Relaxed structures: Cd6S3Se2Te

A uniaxial stress strained Cd6S3Se2Te along [001]. Positive strain is tensile. Indices refer to the conventional cell of the ordered crystal (Cm). The atoms and the rest of the lattice relaxed, so that the only stress is the imposed one.

Cd6S3Se2Te (Cm), -0.5% uniaxial strain along [001], relaxed in PBEsol (VASP):
{"group": "Cm", "cell": {"a": 15.768, "b": 4.275, "c": 10.091, "beta": 105.3}, "sites": [["Cd", "2a", 0.0521, 0, 0.6319], ["Cd", "2a", 0.1037, 0, 0.2042], ["Cd", "2a", 0.2209, 0.5, 0.9307], ["Cd", "2a", 0.2902, 0.5, 0.5679], ["Cd", "2a", 0.3921, 0, 0.2711], ["Cd", "2a", 0.4416, 0, 0.892], ["S", "2a", 0.013, 0.5, 0.1467], ["S", "2a", 0.0655, 0.5, 0.7723], ["S", "2a", 0.3519, 0.5, 0.8257], ["Se", "2a", 0.2363, 0, 0.0884], ["Se", "2a", 0.4079, 0.5, 0.4279], ["Te", "2a", 0.179, 0, 0.4873]]}

Cd6S3Se2Te (Cm), -1% uniaxial strain along [001], relaxed in PBEsol (VASP):
{"group": "Cm", "cell": {"a": 15.797, "b": 4.281, "c": 10.04, "beta": 105.22}, "sites": [["Cd", "2a", 0.0519, 0, 0.6318], ["Cd", "2a", 0.1035, 0, 0.2041], ["Cd", "2a", 0.2207, 0.5, 0.9303], ["Cd", "2a", 0.2901, 0.5, 0.5677], ["Cd", "2a", 0.3918, 0, 0.2707], ["Cd", "2a", 0.4414, 0, 0.8918], ["S", "2a", 0.0133, 0.5, 0.1472], ["S", "2a", 0.0654, 0.5, 0.7722], ["S", "2a", 0.3521, 0.5, 0.8264], ["Se", "2a", 0.2362, 0, 0.0881], ["Se", "2a", 0.408, 0.5, 0.4276], ["Te", "2a", 0.1794, 0, 0.4879]]}

Cd6S3Se2Te (Cm), -1.5% uniaxial strain along [001], relaxed in PBEsol (VASP):
{"group": "Cm", "cell": {"a": 15.827, "b": 4.288, "c": 9.989, "beta": 105.15}, "sites": [["Cd", "2a", 0.052, 0, 0.6318], ["Cd", "2a", 0.1034, 0, 0.204], ["Cd", "2a", 0.2203, 0.5, 0.9299], ["Cd", "2a", 0.2903, 0.5, 0.5675], ["Cd", "2a", 0.3916, 0, 0.2703], ["Cd", "2a", 0.4411, 0, 0.8916], ["S", "2a", 0.0137, 0.5, 0.1478], ["S", "2a", 0.0652, 0.5, 0.7721], ["S", "2a", 0.3523, 0.5, 0.8271], ["Se", "2a", 0.2361, 0, 0.0879], ["Se", "2a", 0.4082, 0.5, 0.4274], ["Te", "2a", 0.1799, 0, 0.4886]]}

Cd6S3Se2Te (Cm), -1.5% uniaxial strain along [001], other dimensions held, relaxed in PBEsol (VASP):
{"group": "Cm", "cell": {"a": 15.722, "b": 4.268, "c": 9.989, "beta": 105.16}, "sites": [["Cd", "2a", 0.052, 0, 0.6322], ["Cd", "2a", 0.1035, 0, 0.204], ["Cd", "2a", 0.2204, 0.5, 0.93], ["Cd", "2a", 0.2903, 0.5, 0.5676], ["Cd", "2a", 0.3917, 0, 0.2706], ["Cd", "2a", 0.4411, 0, 0.892], ["S", "2a", 0.0136, 0.5, 0.1475], ["S", "2a", 0.0652, 0.5, 0.7722], ["S", "2a", 0.3522, 0.5, 0.8266], ["Se", "2a", 0.2363, 0, 0.0879], ["Se", "2a", 0.4083, 0.5, 0.4273], ["Te", "2a", 0.1795, 0, 0.488]]}
